Relaxed structures: In4AlGa11As12Sb4

A second Al atom was put on Ga sites at different distances from the first, in Al-doped InGa3As3Sb. All runs used one cell of 32 atoms, in which the atoms and the lattice relaxed.

In4AlGa11As12Sb4 (P3m1), relaxed in r2SCAN:
{"group": "P3m1", "cell": {"a": 8.323, "c": 13.746}, "sites": [["Al", "1a", 0, 0, 0.257], ["As", "1a", 0, 0, 0.4344], ["As", "1a", 0, 0, 0.9332], ["As", "1b", "1/3", "2/3", 0.6967], ["As", "3d", 0.0002, 0.5001, 0.9334], ["As", "3d", 0.3336, 0.1668, 0.6972], ["As", "3d", 0.5, 0.0001, 0.4323], ["Ga", "1a", 0, 0, 0.7531], ["Ga", "1b", "1/3", "2/3", 0.9898], ["Ga", "3d", 0.0001, 0.5001, 0.7533], ["Ga", "3d", 0.3335, 0.1668, 0.9893], ["Ga", "3d", 0.5004, 0.0008, 0.254], ["In", "1b", "1/3", "2/3", 0.5039], ["In", "3d", 0.3344, 0.1672, 0.5046], ["Sb", "1b", "1/3", "2/3", 0.1835], ["Sb", "3d", 0.333, 0.1665, 0.1828]]}

In4AlGa11As12Sb4 (P3m1), relaxed in PBEsol:
{"group": "P3m1", "cell": {"a": 8.308, "c": 13.681}, "sites": [["Al", "1a", 0, 0, 0.2574], ["As", "1a", 0, 0, 0.4354], ["As", "1a", 0, 0, 0.9335], ["As", "1b", "1/3", "2/3", 0.6975], ["As", "3d", 0.0003, 0.5002, 0.9337], ["As", "3d", 0.3336, 0.1668, 0.6981], ["As", "3d", 0.5, 0.0001, 0.4328], ["Ga", "1a", 0, 0, 0.7524], ["Ga", "1b", "1/3", "2/3", 0.9882], ["Ga", "3d", 0.0002, 0.5001, 0.7526], ["Ga", "3d", 0.3335, 0.1668, 0.9874], ["Ga", "3d", 0.5005, 0.0009, 0.2544], ["In", "1b", "1/3", "2/3", 0.505], ["In", "3d", 0.3346, 0.1673, 0.5058], ["Sb", "1b", "1/3", "2/3", 0.1827], ["Sb", "3d", 0.3332, 0.1666, 0.1817]]}

In2AlGa5As6Sb2 (Pm), close pair, relaxed in r2SCAN:
{"group": "Pm", "cell": {"a": 7.215, "b": 4.161, "c": 13.753, "beta": 90.01}, "sites": [["Al", "1a", 0.6672, 0, 0.7436], ["As", "1a", 0.3332, 0, 0.3031], ["As", "1a", 0.6664, 0, 0.0669], ["As", "1a", 0.6668, 0, 0.5661], ["As", "1b", 0.1666, 0.5, 0.5681], ["As", "1b", 0.1668, 0.5, 0.0667], ["As", "1b", 0.8337, 0.5, 0.3027], ["Ga", "1a", 0.3332, 0, 0.0104], ["Ga", "1a", 0.6665, 0, 0.2468], ["Ga", "1b", 0.1654, 0.5, 0.7465], ["Ga", "1b", 0.1668, 0.5, 0.2467], ["Ga", "1b", 0.8335, 0.5, 0.011], ["In", "1a", 0.3325, 0, 0.4957], ["In", "1b", 0.8346, 0.5, 0.495], ["Sb", "1a", 0.3337, 0, 0.817], ["Sb", "1b", 0.8329, 0.5, 0.8177]]}

In2AlGa5As6Sb2 (Pm), close pair, relaxed in PBEsol:
{"group": "Pm", "cell": {"a": 7.201, "b": 4.154, "c": 13.69, "beta": 90.0}, "sites": [["Al", "1b", 0.6675, 0.5, 0.2567], ["As", "1a", 0.1665, 0, 0.4324], ["As", "1a", 0.167, 0, 0.9336], ["As", "1a", 0.8337, 0, 0.6982], ["As", "1b", 0.3331, 0.5, 0.6977], ["As", "1b", 0.6663, 0.5, 0.9334], ["As", "1b", 0.6667, 0.5, 0.4349], ["Ga", "1a", 0.1655, 0, 0.2537], ["Ga", "1a", 0.1669, 0, 0.7528], ["Ga", "1a", 0.8335, 0, 0.9873], ["Ga", "1b", 0.3332, 0.5, 0.9881], ["Ga", "1b", 0.6665, 0.5, 0.7525], ["In", "1a", 0.8347, 0, 0.506], ["In", "1b", 0.3323, 0.5, 0.5052], ["Sb", "1a", 0.8331, 0, 0.1813], ["Sb", "1b", 0.3336, 0.5, 0.1822]]}

In2AlGa5As6Sb2 (P3m1), middle pair, relaxed in r2SCAN:
{"group": "P3m1", "cell": {"a": 8.323, "c": 13.744}, "sites": [["Al", "1a", 0, 0, 0.2566], ["Al", "1b", "1/3", "2/3", 0.9882], ["As", "1a", 0, 0, 0.4342], ["As", "1a", 0, 0, 0.9333], ["As", "1b", "1/3", "2/3", 0.6969], ["As", "3d", 0.3334, 0.1667, 0.697], ["As", "3d", 0.5, 0, 0.4324], ["As", "3d", 0.5001, 0.0001, 0.9334], ["Ga", "1a", 0, 0, 0.7532], ["Ga", "3d", 0.3337, 0.1669, 0.9897], ["Ga", "3d", 0.5, 0.0001, 0.2541], ["Ga", "3d", 0.5002, 0.0004, 0.7532], ["In", "1b", "1/3", "2/3", 0.504], ["In", "3d", 0.3343, 0.1672, 0.5045], ["Sb", "1b", "1/3", "2/3", 0.1828], ["Sb", "3d", 0.3334, 0.1667, 0.1832]]}

In2AlGa5As6Sb2 (P3m1), middle pair, relaxed in PBEsol:
{"group": "P3m1", "cell": {"a": 8.31, "c": 13.685}, "sites": [["Al", "1a", 0, 0, 0.2571], ["Al", "1b", "1/3", "2/3", 0.9865], ["As", "1a", 0, 0, 0.4351], ["As", "1a", 0, 0, 0.9337], ["As", "1b", "1/3", "2/3", 0.6978], ["As", "3d", 0.3333, 0.1667, 0.6981], ["As", "3d", 0.5, 0.0001, 0.4331], ["As", "3d", 0.5002, 0.0003, 0.9335], ["Ga", "1a", 0, 0, 0.7525], ["Ga", "3d", 0.3336, 0.1668, 0.9876], ["Ga", "3d", 0.5001, 0.0003, 0.7525], ["Ga", "3d", 0.5002, 0.0003, 0.2548], ["In", "1b", "1/3", "2/3", 0.5052], ["In", "3d", 0.3343, 0.1672, 0.5058], ["Sb", "1b", "1/3", "2/3", 0.1822], ["Sb", "3d", 0.3336, 0.1668, 0.182]]}

In2AlGa5As6Sb2 (P3m1), far pair, relaxed in r2SCAN:
{"group": "P3m1", "cell": {"a": 8.324, "c": 13.74}, "sites": [["Al", "1a", 0, 0, 0.2571], ["Al", "1a", 0, 0, 0.7526], ["As", "1a", 0, 0, 0.4345], ["As", "1a", 0, 0, 0.9328], ["As", "1b", "1/3", "2/3", 0.6968], ["As", "3d", 0, 0.5, 0.9335], ["As", "3d", 0.3333, 0.1666, 0.6973], ["As", "3d", 0.5, 0, 0.4323], ["Ga", "1b", "1/3", "2/3", 0.9896], ["Ga", "3d", 0.3331, 0.1666, 0.9892], ["Ga", "3d", 0.5001, 0.0001, 0.7533], ["Ga", "3d", 0.5004, 0.0008, 0.2539], ["In", "1b", "1/3", "2/3", 0.504], ["In", "3d", 0.3347, 0.1673, 0.5047], ["Sb", "1b", "1/3", "2/3", 0.1834], ["Sb", "3d", 0.3329, 0.1665, 0.1828]]}

In2AlGa5As6Sb2 (P3m1), far pair, relaxed in PBEsol:
{"group": "P3m1", "cell": {"a": 8.309, "c": 13.68}, "sites": [["Al", "1a", 0, 0, 0.2573], ["Al", "1a", 0, 0, 0.752], ["As", "1a", 0, 0, 0.4354], ["As", "1a", 0, 0, 0.933], ["As", "1b", "1/3", "2/3", 0.6975], ["As", "3d", 0, 0.5, 0.9338], ["As", "3d", 0.0001, 0.5001, 0.4327], ["As", "3d", 0.3338, 0.1669, 0.6979], ["Ga", "1b", "1/3", "2/3", 0.9884], ["Ga", "3d", 0, 0.5, 0.753], ["Ga", "3d", 0.3332, 0.1666, 0.9881], ["Ga", "3d", 0.5004, 0.0008, 0.254], ["In", "1b", "1/3", "2/3", 0.5048], ["In", "3d", 0.3349, 0.1674, 0.5053], ["Sb", "1b", "1/3", "2/3", 0.1828], ["Sb", "3d", 0.333, 0.1665, 0.1822]]}
